Computed properties of MgLaRh4 (F-43m)

The starting structure is a calculated one from the Alexandria database (agm002161118).

Structure relaxed by r2SCAN in our DFT code. Relaxed separately: PBEsol (our DFT code).

Computing times, on virtual CPUs of a shared AMD EPYC server
Method | k-points | One run
r2SCAN (our DFT code) | 9×9×9 | 50 s on 1 CPU
PBEsol (our DFT code) | 9×9×9 | 24 s on 1 CPU
TM (VASP) | 9×9×9 | not given
r2SCAN+rVV10 (VASP) | 9×9×9 | not given
HSE06 (our DFT code) | 7×7×7 | 58 s on 4 CPUs
HSE12+SOC (our DFT code) | 7×7×7 | 2.4 min on 16 CPUs
PBEsol+DMFT (w2dynamics) | 14×14×14 | not given
One run is the wall time to compute the 6-atom cell from scratch, at fixed geometry with those k-points, plus any analysis of its bands, orbitals and charges, which differs between methods. DMFT's k-points and times are for primitive cells, which can have fewer atoms, and one run covers its bands and all the iterations of its loop.

The plasma energy is the unscreened one, from the bands' slopes on the Fermi surface, which was sampled on a fine grid of its own, and not on the k-mesh. It is not the plasmon's energy, which is shifted by transitions between bands. Among metals that have been measured, Drude fits to optical data mostly come within 10% of such values for simple and noble metals. They are up to about 40% lower for transition metals and their compounds, and lower still for strongly correlated ones. The resistivity is only the part that phonons cause in a perfect, ordered crystal, by the Boltzmann equation with harmonic phonons and no thermal expansion. In tests, half of 74 compounds measured 1.1 to 2 times r2SCAN's value, or 1.2 to 2.1 times PBEsol's, in part from their defects. A quarter measured more, carbides often several times as much, and a few about a third less than was computed. With a mean free path under about 3 nm a real metal's resistivity begins to saturate. That is left out, and may be why PBEsol puts titanium's and vanadium's about 25% high. Vanadium's is 60% high in r2SCAN, which makes its coupling too strong.

The crystal is cubic (F-43m). Its primitive cell in JSON:
{"lattice_angstrom": [[0.0, 3.7485, 3.7485], [3.7485, 0.0, 3.7485], [3.7485, 3.7485, 0.0]], "species": ["Mg", "Rh", "Rh", "Rh", "Rh", "La"], "fractional": [[0.75, 0.75, 0.75], [0.3757, 0.873, 0.3757], [0.3757, 0.3757, 0.873], [0.3757, 0.3757, 0.3757], [0.873, 0.3757, 0.3757], [0.0, 0.0, 0.0]]}

At 0 K, r2SCAN finds no imaginary vibration in a supercell of 48 atoms.

Property | r2SCAN | PBEsol
Formation energy (eV/atom) | −0.468 | −0.413
Volume per atom (Å³) | 17.56 | 17.19
Resistivity from phonons at 300 K (mean over directions), in μΩ cm | 50.9 | 56.2
Drude plasma energy (mean over directions), in eV | 4.17 | 3.95

It has no band gap in r2SCAN, and the states at the Fermi level are mainly Rh d. It has none in HSE06 or HSE12+SOC either. Dynamical mean-field theory (PBEsol+DMFT in w2dynamics; U = 4.5 eV and J = 0.67 eV on Rh d; no 4f states) describes the paramagnet at 600 K. Such results depend on U and J. The paramagnet is a Fermi liquid. It has a mass enhancement of 1.2 and no large unscreened d moment.